Tetragonal Ti3ReCo2 from first principles

Ti3ReCo2 was modelled from Ti3MoNi2 (P4/mmm) by replacing Mo by Re, then replacing Ni by Co.

Method
r2SCAN: meta-GGA DFT (our DFT code), gave the structure
HSE06: hybrid DFT (our DFT code), relaxed for itself
PBEsol: plane-wave DFT (our DFT code), relaxed for itself
RPA@r2SCAN: random-phase approximation (VASP), at the r2SCAN geometry

Computing times, on virtual CPUs of a shared AMD EPYC server
Method | k-points | One run
r2SCAN (our DFT code) | 12×12×4 | 38 s on 1 CPU
PBEsol (our DFT code) | 12×12×4 | 28 s on 1 CPU
OFR2 (VASP) | 12×12×4 | not given
r2SCAN+rVV10 (our DFT code) | 12×12×4 | 90 s on 1 CPU
HISS (our DFT code) | 10×10×3 | 32 s on 4 CPUs
HSE06 (our DFT code) | 10×10×3 | 31 s on 4 CPUs
RPA@r2SCAN (VASP) | n/a | not given
One run is the wall time to compute the 6-atom cell from scratch, at fixed geometry with those k-points, plus any analysis of its bands, orbitals and charges, which differs between methods. The RPA's time for a cell covers about twenty starts of its program, on the primitive cell and several k-meshes, which count as one run.

The properties listed below are for a state with no moment on Co. The RPA's numerical error is about 5 meV per atom in a crystal with a clear gap and 15 in one without, or at times three times that, so it doesn't resolve smaller differences. Its formation energies count from magnetic elements whose own energies can be 0.1 to 0.2 eV per atom off. HSE06 tends to make a metal's bands too wide and its moments too large, so a GGA is often nearer to measurement. The density of states is a broadened average over interpolated bands, and can be 20% or more from the value at the Fermi level itself.

Structure
The crystal is tetragonal (P4/mmm). Its primitive cell in extended XYZ format, in Å:
6
Lattice="3.043 0 0 0 0 -3.043 0 8.8529 0" pbc="T T T"
Ti 0 0 0
Ti 0 2.908 0
Ti 0 5.945 0
Co 1.521 1.39 -1.521
Co 1.521 7.463 -1.521
Re 1.521 4.426 -1.521

Stability
At 0 K, r2SCAN finds no imaginary vibration at the zone centre, though HSE06 finds it unstable against strain.

Properties
Property | Method and value
Formation energy (eV/atom) | r2SCAN gives −0.375, HSE06 gives −0.285, PBEsol gives −0.433, RPA@r2SCAN gives −0.369
Volume per atom (Å³) | r2SCAN gives 13.66, HSE06 gives 13.58, PBEsol gives 13.40
Bulk modulus (GPa) | PBEsol gives 208
Density of states at E_F (states/eV per atom) | r2SCAN gives 0.69, HSE06 gives 0.48, PBEsol gives 0.73
Shear modulus (GPa) | PBEsol gives 77
Debye temperature from elasticity (K) | PBEsol gives 406

It has no band gap in r2SCAN, and the states at the Fermi level are mainly Co d and Ti d. It has none in HISS or HSE06 either.